Relaxed structures: ZrNiCuAl

Films of ZrNiCuAl with (11-20) faces were cut to different thicknesses. Each has the bulk's composition, and bare surfaces. The in-plane lattice was held at the bulk's, and all atoms relaxed.

ZrNiCuAl (P-6m2), relaxed in PBEsol:
{"group": "P-6m2", "cell": {"a": 4.133, "c": 7.917}, "sites": [["Al", "2i", "2/3", "1/3", 0.2584], ["Cu", "2h", "1/3", "2/3", 0.1628], ["Ni", "2g", 0, 0, 0.3305], ["Zr", "1a", 0, 0, 0], ["Zr", "1d", "1/3", "2/3", 0.5]]}

The (11-20) surface of ZrNiCuAl (P-6m2), 4.1 Å film, relaxed in r2SCAN:
16
Lattice="8.0042 0 0 0 7.1754 0 0 0 15.0663" pbc="T T F"
Cu 1.302 1.248 6.364
Cu 6.702 1.248 6.364
Al 1.96 5.95 6.489
Al 6.044 5.95 6.489
Ni 2.614 3.541 6.584
Ni 5.391 3.541 6.584
Zr 0 3.639 6.741
Zr 4.002 1.192 6.825
Zr 4.002 4.78 8.242
Zr 0 0.051 8.326
Ni 2.614 7.129 8.482
Ni 5.391 7.129 8.482
Al 1.96 2.362 8.577
Al 6.044 2.362 8.577
Cu 1.302 4.836 8.702
Cu 6.702 4.836 8.702

The (11-20) surface of ZrNiCuAl (P-6m2), 4.1 Å film, relaxed in PBEsol:
16
Lattice="7.9167 0 0 0 7.1577 0 0 0 15.0663" pbc="T T F"
Cu 1.287 1.254 6.363
Cu 6.63 1.254 6.363
Al 1.943 5.936 6.479
Al 5.974 5.936 6.479
Ni 2.595 3.523 6.577
Ni 5.322 3.523 6.577
Zr 3.958 1.189 6.823
Zr 0 3.629 6.753
Zr 3.958 4.768 8.244
Zr 0 0.05 8.313
Ni 2.595 7.102 8.489
Ni 5.322 7.102 8.489
Al 1.943 2.357 8.587
Al 5.974 2.357 8.587
Cu 1.287 4.833 8.704
Cu 6.63 4.833 8.704

The (11-20) surface of ZrNiCuAl (P-6m2), 6.2 Å film, relaxed in r2SCAN:
24
Lattice="8.0042 0 0 0 7.1754 0 0 0 17.1327" pbc="T T F"
Cu 1.283 1.202 6.477
Cu 6.721 1.202 6.477
Zr 0 3.627 6.511
Al 2.118 5.963 6.461
Al 5.887 5.963 6.461
Ni 2.614 3.569 6.629
Ni 5.391 3.569 6.629
Zr 4.002 1.239 6.725
Zr 0 0.01 8.566
Al 1.919 2.382 8.566
Al 6.085 2.382 8.566
Zr 4.002 4.693 8.566
Cu 1.292 4.831 8.566
Cu 6.712 4.831 8.566
Ni 2.628 7.155 8.566
Ni 5.376 7.155 8.566
Zr 4.002 1.239 10.408
Ni 2.614 3.569 10.503
Ni 5.391 3.569 10.503
Zr 0 3.627 10.622
Cu 1.283 1.202 10.656
Cu 6.721 1.202 10.656
Al 2.118 5.963 10.672
Al 5.887 5.963 10.672

The (11-20) surface of ZrNiCuAl (P-6m2), 6.2 Å film, relaxed in PBEsol:
24
Lattice="7.9167 0 0 0 7.1577 0 0 0 17.1327" pbc="T T F"
Cu 1.264 1.205 6.482
Cu 6.652 1.205 6.482
Zr 0 3.624 6.513
Al 2.094 5.95 6.455
Al 5.823 5.95 6.455
Ni 2.603 3.554 6.633
Ni 5.314 3.554 6.633
Zr 3.958 1.234 6.729
Zr 0 0 8.566
Al 1.891 2.374 8.566
Al 6.026 2.374 8.566
Zr 3.958 4.69 8.566
Cu 1.276 4.814 8.566
Cu 6.641 4.814 8.566
Ni 2.607 7.136 8.566
Ni 5.31 7.136 8.566
Zr 3.958 1.234 10.404
Ni 2.603 3.554 10.5
Ni 5.314 3.554 10.5
Zr 0 3.624 10.619
Cu 1.264 1.205 10.651
Cu 6.652 1.205 10.651
Al 2.094 5.95 10.678
Al 5.823 5.95 10.678

The (11-20) surface of ZrNiCuAl (P-6m2), 8.3 Å film, relaxed in r2SCAN:
32
Lattice="8.0042 0 0 0 7.1754 0 0 0 19.199" pbc="T T F"
Cu 1.299 1.226 6.468
Cu 6.706 1.226 6.468
Zr 0 3.627 6.492
Al 2.1 5.953 6.499
Al 5.904 5.953 6.499
Ni 2.632 3.578 6.639
Ni 5.373 3.578 6.639
Zr 4.002 1.255 6.695
Zr 0 7.17 8.473
Al 1.981 2.387 8.578
Al 6.023 2.387 8.578
Zr 4.002 4.734 8.581
Cu 1.283 4.78 8.582
Cu 6.722 4.78 8.582
Ni 2.639 7.169 8.566
Ni 5.365 7.169 8.566
Zr 4.002 1.147 10.618
Cu 1.283 1.193 10.617
Cu 6.722 1.193 10.617
Ni 2.639 3.581 10.633
Ni 5.365 3.581 10.633
Al 1.981 5.975 10.621
Al 6.023 5.975 10.621
Zr 0 3.582 10.726
Zr 4.002 4.843 12.504
Ni 2.632 7.166 12.56
Ni 5.373 7.166 12.56
Zr 0 0.039 12.707
Al 2.1 2.365 12.7
Al 5.904 2.365 12.7
Cu 1.299 4.813 12.731
Cu 6.706 4.813 12.731

The (11-20) surface of ZrNiCuAl (P-6m2), 8.3 Å film, relaxed in PBEsol:
32
Lattice="7.9167 0 0 0 7.1577 0 0 0 19.199" pbc="T T F"
Cu 1.281 1.228 6.472
Cu 6.636 1.228 6.472
Zr 0 3.619 6.503
Al 2.09 5.943 6.495
Al 5.827 5.943 6.495
Ni 2.616 3.566 6.647
Ni 5.301 3.566 6.647
Zr 3.958 1.251 6.702
Zr 0 7.151 8.472
Al 1.953 2.378 8.584
Al 5.964 2.378 8.584
Zr 3.958 4.722 8.587
Cu 1.265 4.768 8.578
Cu 6.652 4.768 8.578
Ni 2.619 7.149 8.569
Ni 5.298 7.149 8.569
Zr 3.958 1.143 10.612
Cu 1.265 1.189 10.621
Cu 6.652 1.189 10.621
Ni 2.619 3.57 10.63
Ni 5.298 3.57 10.63
Al 1.953 5.957 10.615
Al 5.964 5.957 10.615
Zr 0 3.572 10.727
Zr 3.958 4.83 12.497
Ni 2.616 7.145 12.552
Ni 5.301 7.145 12.552
Zr 0 0.04 12.696
Al 2.09 2.364 12.704
Al 5.827 2.364 12.704
Cu 1.281 4.807 12.727
Cu 6.636 4.807 12.727

The (11-20) surface of ZrNiCuAl (P-6m2), 10.3 Å film, relaxed in r2SCAN:
40
Lattice="8.0042 0 0 0 7.1754 0 0 0 21.2653" pbc="T T F"
Cu 1.301 1.223 6.458
Cu 6.703 1.223 6.458
Zr 0 3.629 6.483
Al 2.192 5.967 6.474
Al 5.812 5.967 6.474
Ni 2.64 3.58 6.633
Ni 5.364 3.58 6.633
Zr 4.002 1.262 6.685
Cu 1.296 4.809 8.546
Cu 6.708 4.809 8.546
Zr 0 7.174 8.467
Al 1.967 2.379 8.579
Al 6.037 2.379 8.579
Zr 4.002 4.716 8.609
Ni 2.647 7.166 8.576
Ni 5.357 7.166 8.576
Cu 1.288 1.153 10.633
Zr 4.002 1.198 10.633
Cu 6.717 1.153 10.633
Zr 0 3.581 10.633
Ni 2.624 3.583 10.633
Ni 5.38 3.583 10.633
Al 2.024 5.972 10.633
Al 5.98 5.972 10.633
Al 1.967 2.379 12.686
Al 6.037 2.379 12.686
Zr 4.002 4.716 12.657
Cu 1.296 4.809 12.719
Cu 6.708 4.809 12.719
Ni 2.647 7.166 12.689
Ni 5.357 7.166 12.689
Zr 0 7.174 12.799
Zr 4.002 1.262 14.58
Ni 2.64 3.58 14.632
Ni 5.364 3.58 14.632
Cu 1.301 1.223 14.807
Cu 6.703 1.223 14.807
Zr 0 3.629 14.782
Al 2.192 5.967 14.792
Al 5.812 5.967 14.792

The (11-20) surface of ZrNiCuAl (P-6m2), 10.3 Å film, relaxed in PBEsol:
40
Lattice="7.9167 0 0 0 7.1577 0 0 0 21.2653" pbc="T T F"
Cu 1.281 1.229 6.465
Cu 6.636 1.229 6.465
Zr 0 3.628 6.492
Al 2.167 5.959 6.478
Al 5.75 5.959 6.478
Ni 2.623 3.568 6.643
Ni 5.294 3.568 6.643
Zr 3.958 1.257 6.7
Cu 1.278 4.793 8.548
Cu 6.639 4.793 8.548
Zr 0 7.151 8.467
Al 1.94 2.371 8.588
Al 5.976 2.371 8.588
Zr 3.958 4.708 8.612
Ni 2.625 7.146 8.583
Ni 5.292 7.146 8.583
Cu 1.266 1.148 10.633
Cu 6.65 1.148 10.633
Zr 3.958 1.192 10.633
Zr 0 3.573 10.633
Ni 2.609 3.57 10.633
Ni 5.308 3.57 10.633
Al 1.998 5.953 10.633
Al 5.919 5.953 10.633
Al 1.94 2.371 12.678
Al 5.976 2.371 12.678
Zr 3.958 4.708 12.653
Cu 1.278 4.793 12.718
Cu 6.639 4.793 12.718
Ni 2.625 7.146 12.682
Ni 5.292 7.146 12.682
Zr 0 7.151 12.799
Zr 3.958 1.257 14.566
Ni 2.623 3.568 14.622
Ni 5.294 3.568 14.622
Cu 1.281 1.229 14.8
Cu 6.636 1.229 14.8
Zr 0 3.628 14.773
Al 2.167 5.959 14.788
Al 5.75 5.959 14.788
